Crystal record: MoGaOBr4 (C2)

This crystal was built from MoTlOCl4 (C2) by replacing Tl by Ga, then replacing Cl by Br.

How was it computed?
We optimised the atoms and lattice with plane-wave rVV10 in our DFT code, keeping the symmetry. We then ran r2SCAN+rVV10 (VASP) on the result.

Computing times, on virtual CPUs of a shared AMD EPYC server
Method | k-points | One run
rVV10 (our DFT code) | 11×11×6 | 2.5 min on 2 CPUs
r2SCAN+rVV10 (VASP) | 11×11×6 | not given
HSE06 (our DFT code) | 6×6×3 | 93 s on 4 CPUs
PBEsol+DMFT (w2dynamics) | 10×10×6 | not given
One run is the wall time to compute the 7-atom cell from scratch, at fixed geometry with those k-points, plus any analysis of its bands, orbitals and charges, which differs between methods. DMFT's k-points and times are for primitive cells, which can have fewer atoms, and one run covers its bands and all the iterations of its loop.

The formation energy's elemental references include the Br2 molecule. Bulk MoGaOBr4 was computed with parallel spins. At its relaxed geometry under rVV10, the lower of two antiparallel starts ends within 15 meV per magnetic atom, so the true order is left open. The geometry comes from the rVV10 functional, which tends to make lattice constants too large, by up to about 3%.

Where are the atoms?
{"space_group": "C2 (No. 5)", "abc_angstrom": [12.967, 3.935, 7.471], "angles": [90, 107.58, 90], "sites": [["O", "2b", 0, 0.9967, 0.5], ["Br", "4c", 0.141, 0.5188, 0.3274], ["Br", "4c", 0.3532, 0.0225, 0.1847], ["Mo", "2b", 0, 0.4389, 0.5], ["Ga", "2a", 0, 0.9682, 0]]}

Ga has 8 Br at 3.12 to 3.45 Å; Mo has 4 Br at 2.55 to 2.56 and 2 O at 1.74 to 2.19 Å.

What does the calculation predict?
Property | Method and value
Band gap (eV) | rVV10 gives 0.00, r2SCAN+rVV10 gives 0.12
Formation energy (eV/atom) | rVV10 gives −1.140
Spin moment per atom (μB) | rVV10 gives 0.14, r2SCAN+rVV10 gives 0.14
Volume per atom (Å³) | rVV10 gives 25.95

It has no band gap in rVV10. Dynamical mean-field theory (PBEsol+DMFT in w2dynamics; U = 3.7 eV and J = 0.53 eV on Mo d; a static U of 3 eV on Br p and 8 eV on O p) describes the paramagnet at 600 K. Such results depend on U and J, and some true Mott insulators stay metals. The paramagnet is a bad metal, in which d electrons of Mo scatter too strongly to form quasiparticles, so it has no mass enhancement. It has unscreened d moments of up to 0.9 μB.